GeSi4C4Sn (Imm2)

The starting structure is that of SiC (F-43m), with 1/5 of the C replaced by Ge and 1/5 of the Si replaced by Sn in one ordered arrangement.

Structure relaxed by PBE in the program VASP. Relaxed separately: the machine-learned potential MACE-MPA-0.

Computing times, on virtual CPUs of a shared server
Method | k-points | One run
PBE (VASP) | 10×10×10 | 2.5 min on 4 CPUs
r2SCAN (VASP) | 10×10×10 | 6.4 min on 4 CPUs
MACE-MPA-0 | n/a | under 1 s on 1 CPU
One run is the wall time to compute the 10-atom cell from scratch, at fixed geometry with those k-points, plus any analysis of its bands, orbitals and charges, which differs between methods.

The density of states is a broadened average over interpolated bands, and can be 20% or more from the value at the Fermi level itself. The formation energy's elemental references include diamond-cubic C.

The crystal is orthorhombic (Imm2). Its primitive cell in extended XYZ format, in Å:
10
Lattice="0 -3.1282 0 0 0 4.6476 -9.0069 1.5641 2.3238" pbc="T T T"
C -6.714 -1.564 2.298
C -5.266 0 4.64
C -3.741 -1.564 2.316
C -2.293 0 4.622
Si -6.69 0 5.893
Si -5.288 -1.564 3.521
Si -3.719 0 1.197
Si -2.317 -1.564 3.569
Ge 0 -1.564 2.746
Sn 0 0 0.57

Method | Formation energy (eV/atom) | Volume per atom (Å³) | Bulk modulus (GPa) | Density of states at E_F (states/eV per atom)
PBE | 0.093 | 13.09 | n/a | 0.10
MACE-MPA-0 | 0.043 | 13.08 | 149 | n/a

It has no band gap in PBE.

At 0 K, MACE-MPA-0 finds it unstable, with imaginary vibration in a supercell of 80 atoms (down to 31i cm⁻¹). In PBE it is unstable against its elements.